Li2PbSi (P63/mmc)

Li2PbSi was built from Mg2PbSi (P63/mmc; itself made from Mg2PtSi by substitution) by replacing Mg by Li.

How was it computed?
We optimised the atoms and lattice with plane-wave PBEsol in our DFT code, keeping the symmetry. For comparison we relaxed it with the machine-learned potential MACE-MPA-0.

Computing times, on virtual CPUs of a shared Intel Xeon (Granite Rapids) server
Method | k-points | One run
PBEsol (our DFT code) | 9×9×4 | 32 s on 1 CPU
r2SCAN (our DFT code) | 9×9×4 | 23 s on 1 CPU
MACE-MPA-0 | n/a | under 1 s on 1 CPU
One run is the wall time to compute the 8-atom cell from scratch, at fixed geometry with those k-points, plus any analysis of its bands, orbitals and charges, which differs between methods.

A machine-learned potential finds that this structure, once disturbed, distorts and gains at least 177 meV per atom. The density of states is a broadened average over interpolated bands, and can be 20% or more from the value at the Fermi level itself. PBEsol: This metal's shear constants change too much with the k-mesh or smearing to give.

Where are the atoms?
The crystal is hexagonal (P63/mmc). Its primitive cell in JSON:
{"lattice_angstrom": [[4.8411, 0.0, 0.0], [-2.4206, 4.1925, 0.0], [0.0, 0.0, 8.5608]], "species": ["Li", "Li", "Li", "Li", "Si", "Si", "Pb", "Pb"], "fractional": [[0.3333, 0.6667, 0.5867], [0.6667, 0.3333, 0.0867], [0.6667, 0.3333, 0.4133], [0.3333, 0.6667, 0.9133], [0.0, 0.0, 0.75], [0.0, 0.0, 0.25], [0.6667, 0.3333, 0.75], [0.3333, 0.6667, 0.25]]}

What is known of its stability?
At 0 K, PBEsol finds it unstable against strain. In PBEsol it is unstable against its elements.

What does the calculation predict?
Property | Method and value
Formation energy (eV/atom) | PBEsol gives 0.080, MACE-MPA-0 gives 0.135
Volume per atom (Å³) | PBEsol gives 21.72, MACE-MPA-0 gives 22.91
Density of states at E_F (states/eV per atom) | PBEsol gives 0.36
Highest phonon at Γ (cm⁻¹) | PBEsol gives 352, MACE-MPA-0 gives 331

It has no band gap in PBEsol, and the states at the Fermi level are mainly Si p and Pb p. With 11×11×5 k-points in place of 9×9×4, PBEsol gives a density of states at E_F of 0.39 states/eV per atom. Local-orbital PBE in the program CP2K has no result, as its relaxation didn't settle in 14 steps.